Relaxed structures: Li2PNO6

The amount of Pt in Li2PNO6 was varied, by putting it in place of one Li atom in cells of 70, 40 and 20 atoms. In each cell the atoms and the lattice relaxed.

Pt substituting for Li in Li2PNO6 (R32), 7.14% Pt, spin-polarized, relaxed in PBE:
{"group": "R3", "cell": {"a": 13.144, "c": 15.732}, "sites": [["Li", "3a", 0, 0, 0.7577], ["Li", "9b", 0.0476, 0.2364, 0.9074], ["Li", "9b", 0.048, 0.2378, 0.4297], ["Li", "9b", 0.1416, 0.7146, 0.2414], ["Li", "9b", 0.1416, 0.7166, 0.7545], ["N", "3a", 0, 0, 0.9927], ["N", "9b", 0.0488, 0.2392, 0.6684], ["N", "9b", 0.1409, 0.7159, 0.0027], ["O", "9b", 0.0123, 0.3118, 0.6696], ["O", "9b", 0.0145, 0.6719, 0.4995], ["O", "9b", 0.0176, 0.5628, 0.6667], ["O", "9b", 0.0386, 0.8908, 0.8309], ["O", "9b", 0.0427, 0.9139, 0.5027], ["O", "9b", 0.0575, 0.549, 0.3344], ["O", "9b", 0.0603, 0.7977, 0.3325], ["O", "9b", 0.0618, 0.9054, 0.1545], ["O", "9b", 0.109, 0.0357, 0.9926], ["O", "9b", 0.1329, 0.3686, 0.1696], ["O", "9b", 0.1394, 0.392, 0.834], ["O", "9b", 0.1538, 0.0237, 0.6679], ["O", "9b", 0.1568, 0.3859, 0.5008], ["O", "9b", 0.1703, 0.0816, 0.3415], ["P", "3a", 0, 0, 0.5027], ["P", "9b", 0.0484, 0.2397, 0.1625], ["P", "9b", 0.1432, 0.7144, 0.4995], ["Pt", "3a", 0, 0, 0.2574]]}

Pt substituting for Li in Li2PNO6 (R32), 12.5% Pt, spin-polarized, relaxed in PBE:
{"group": "R3", "cell": {"a": 9.968, "c": 15.849}, "sites": [["Li", "3a", 0, 0, 0.757], ["Li", "9b", 0.1661, 0.8262, 0.0945], ["Li", "9b", 0.1674, 0.8275, 0.5743], ["N", "3a", 0, 0, 0.9924], ["N", "9b", 0.164, 0.8269, 0.3373], ["O", "9b", 0.0002, 0.3787, 0.9998], ["O", "9b", 0.001, 0.1504, 0.504], ["O", "9b", 0.0142, 0.1801, 0.8307], ["O", "9b", 0.0206, 0.6855, 0.8351], ["O", "9b", 0.0337, 0.8235, 0.3424], ["O", "9b", 0.1282, 0.1257, 0.9924], ["O", "9b", 0.1596, 0.4791, 0.8218], ["O", "9b", 0.164, 0.6997, 0.3357], ["P", "3a", 0, 0, 0.5048], ["P", "9b", 0.0026, 0.4989, 0.4945], ["Pt", "3a", 0, 0, 0.2587]]}

Pt substituting for Li in Li2PNO6 (R32), 25% Pt, spin-polarized, relaxed in PBE (doubtful):
20
Lattice="-4.9639 0 0 -2.4819 -4.2988 0 2.4819 -1.4329 10.7938" pbc="T T T"
Pt -4.964 -2.866 1.3
O -4.164 -4.461 2.861
O -1.781 -2.761 2.861
O -3.982 -1.376 2.861
P -2.482 -1.433 2.953
Li -2.482 -4.299 4.068
O -0.63 -3.964 5.439
O -3.698 -2.862 5.439
N 0 -2.866 5.439
O -0.636 -1.771 5.439
Li -2.482 -1.433 6.92
O -3.975 -4.293 8.045
O -1.73 -3.009 8.045
O 0.742 -1.296 8.045
P -2.482 -4.299 8.057
Li 0 -2.866 9.222
O -3.677 -5.709 10.638
O -0.663 -4.629 10.638
O -3.106 -2.559 10.638
N -2.482 -1.433 10.617
